Computed properties of MgHg3S4 (C2/m)

MgHg3S4 was built from MgCd3Se4 (C2/m; itself made from CdSe by substitution) by replacing Se by S, then replacing Cd by Hg.

HSE06: hybrid DFT (our DFT code), gave the structure
r2SCAN: meta-GGA DFT (our DFT code), relaxed for itself
r2SCAN+rVV10+SOC: meta-GGA DFT (our DFT code), relaxed for itself

Computing times, on virtual CPUs of a shared AMD EPYC server
Method | k-points | One run
HSE06 (our DFT code) | 5×5×3 | 52 s on 2 CPUs
r2SCAN (our DFT code) | 8×8×4 | 80 s on 1 CPU
r2SCAN+rVV10+SOC (our DFT code) | 8×8×4 | 73 s on 2 CPUs
TM (VASP) | 8×8×4 | not given
LC-ωPBE (our DFT code) | 5×5×3 | 69 s on 2 CPUs
One run is the wall time to compute the 8-atom cell from scratch, at fixed geometry with those k-points, plus any analysis of its bands, orbitals and charges, which differs between methods. Semilocal runs correct the energies, forces and stresses of HSE06 (our DFT code) and LC-ωPBE (our DFT code) for a coarse k-mesh, and a single run's time leaves them out.

A machine-learned potential finds that this structure, once disturbed, distorts and gains at least 77 meV per atom. The formation energy's elemental references include the S8 molecule. The HSE06 k-mesh is coarse, which can put its gap about 0.05 eV off.

The crystal is monoclinic (C2/m). Its primitive cell in fractional coordinates:
a, b, c = 6.937, 6.937, 6.779 Å; α, β, γ = 98.97°, 98.97°, 32.74°
Mg 0.5 0.5 0.5
S 0.0959 0.0959 0.3264
S 0.6459 0.6459 0.8022
S 0.9041 0.9041 0.6736
S 0.3541 0.3541 0.1978
Hg 0 0 0
Hg 0.737 0.737 0.2327
Hg 0.263 0.263 0.7673

At 0 K, HSE06 finds it unstable, with imaginary vibration at the zone centre (down to 99i cm⁻¹).

Property | HSE06 | r2SCAN | r2SCAN+rVV10+SOC
Band gap (eV) | 1.29 | 0.85 | 0.82
Formation energy (eV/atom) | −0.437 | −0.488 | −0.554
Volume per atom (Å³) | 21.76 | 21.64 | 21.04
Harmonic-mean electron mass (m_e) | n/a | 0.341 | n/a
Harmonic-mean hole mass (m_e) | n/a | 0.46 | 0.44

In HSE06 the gap is indirect. LC-ωPBE typically makes a semiconductor's gap 4.5 eV too wide. The hybrid LC-ωPBE in our DFT code disagrees on the band gap, giving 5.99 eV. Local-orbital LDA in the program CP2K disagrees on the band gap, giving 0.31 eV.